Relaxed structures: In3PAsSb

Films of In3PAsSb with (11-20) faces were cut to different thicknesses. Each has the bulk's composition, and bare surfaces. Indices refer to the conventional cell of the ordered crystal (P3m1). The in-plane lattice was held at the bulk's, and all atoms relaxed.

The (11-20) surface of In3PAsSb (P3m1), 4.4 Å film, relaxed in PBE (VASP):
12
Lattice="10.8761 0 0 0 7.6659 0 0 0 15.213" pbc="T T F"
Sb 7.113 6.232 5.992
As 10.786 3.579 6.246
P 3.444 1.118 6.458
In 1.072 1.447 7.342
In 8.358 3.994 7.261
In 4.573 6.627 7.251
In 1.072 5.28 7.871
In 8.358 0.162 7.952
In 4.573 2.794 7.962
P 3.444 4.951 8.755
As 10.786 7.412 8.967
Sb 7.113 2.399 9.221

The (11-20) surface of In3PAsSb (P3m1), 6.6 Å film, relaxed in PBE (VASP):
18
Lattice="10.8761 0 0 0 7.6659 0 0 0 17.426" pbc="T T F"
Sb 7.222 6.484 6.049
As 0.146 3.854 6.281
P 3.546 1.242 6.433
In 8.423 4.024 6.793
In 1.062 1.453 6.951
In 4.51 6.585 6.96
In 4.219 2.375 8.713
Sb 7.11 2.382 8.713
In 0.844 4.884 8.713
P 3.479 4.941 8.713
In 8.048 7.343 8.713
As 10.772 7.448 8.713
In 1.062 1.453 10.475
In 4.51 6.585 10.466
In 8.423 4.024 10.633
P 3.546 1.242 10.993
As 0.146 3.854 11.145
Sb 7.222 6.484 11.377

The (11-20) surface of In3PAsSb (P3m1), 8.9 Å film, relaxed in PBE (VASP):
24
Lattice="10.8761 0 0 0 7.6659 0 0 0 19.639" pbc="T T F"
Sb 7.178 6.449 5.929
As 0.134 3.837 6.257
P 3.575 1.25 6.494
In 8.434 4.091 6.882
In 1.117 1.511 7.101
In 4.564 6.621 7.122
In 8.166 7.489 8.425
In 0.876 4.983 8.575
In 4.292 2.468 8.657
Sb 7.162 2.453 8.797
P 3.484 4.99 8.802
As 10.836 7.519 8.801
P 3.484 1.157 10.837
As 10.836 3.686 10.838
Sb 7.162 6.286 10.842
In 4.292 6.301 10.982
In 0.876 1.15 11.064
In 8.166 3.656 11.214
In 4.564 2.788 12.517
In 1.117 5.344 12.538
In 8.434 0.258 12.757
P 3.575 5.083 13.145
As 0.134 0.004 13.382
Sb 7.178 2.616 13.71
